Relaxed structures: AgPt7

Hydrostatic pressure was applied to AgPt7. The atoms and the lattice relaxed at each pressure.

AgPt7 (R-3m), at 2.5 GPa, relaxed in r2SCAN (VASP):
{"group": "R-3m", "cell": {"a": 2.769, "c": 55.501}, "sites": [["Ag", "3b", 0, 0, 0.5], ["Pt", "3a", 0, 0, 0], ["Pt", "6c", 0, 0, 0.124], ["Pt", "6c", 0, 0, 0.251], ["Pt", "6c", 0, 0, 0.3744]]}

AgPt7 (R-3m), at 2.5 GPa, relaxed in PBEsol (VASP):
{"group": "R-3m", "cell": {"a": 2.754, "c": 54.904}, "sites": [["Ag", "3b", 0, 0, 0.5], ["Pt", "3a", 0, 0, 0], ["Pt", "6c", 0, 0, 0.1241], ["Pt", "6c", 0, 0, 0.2509], ["Pt", "6c", 0, 0, 0.3745]]}

AgPt7 (R-3m), at 5 GPa, relaxed in r2SCAN (VASP):
{"group": "R-3m", "cell": {"a": 2.761, "c": 55.302}, "sites": [["Ag", "3b", 0, 0, 0.5], ["Pt", "3a", 0, 0, 0], ["Pt", "6c", 0, 0, 0.1241], ["Pt", "6c", 0, 0, 0.2509], ["Pt", "6c", 0, 0, 0.3745]]}

AgPt7 (R-3m), at 5 GPa, relaxed in PBEsol (VASP):
{"group": "R-3m", "cell": {"a": 2.746, "c": 54.723}, "sites": [["Ag", "3b", 0, 0, 0.5], ["Pt", "3a", 0, 0, 0], ["Pt", "6c", 0, 0, 0.1242], ["Pt", "6c", 0, 0, 0.2508], ["Pt", "6c", 0, 0, 0.3745]]}

AgPt7 (R-3m), at 7.5 GPa, relaxed in r2SCAN (VASP):
{"group": "R-3m", "cell": {"a": 2.754, "c": 55.109}, "sites": [["Ag", "3b", 0, 0, 0.5], ["Pt", "3a", 0, 0, 0], ["Pt", "6c", 0, 0, 0.1242], ["Pt", "6c", 0, 0, 0.2509], ["Pt", "6c", 0, 0, 0.3745]]}

AgPt7 (R-3m), at 7.5 GPa, relaxed in PBEsol (VASP):
{"group": "R-3m", "cell": {"a": 2.739, "c": 54.55}, "sites": [["Ag", "3b", 0, 0, 0.5], ["Pt", "3a", 0, 0, 0], ["Pt", "6c", 0, 0, 0.1243], ["Pt", "6c", 0, 0, 0.2508], ["Pt", "6c", 0, 0, 0.3745]]}
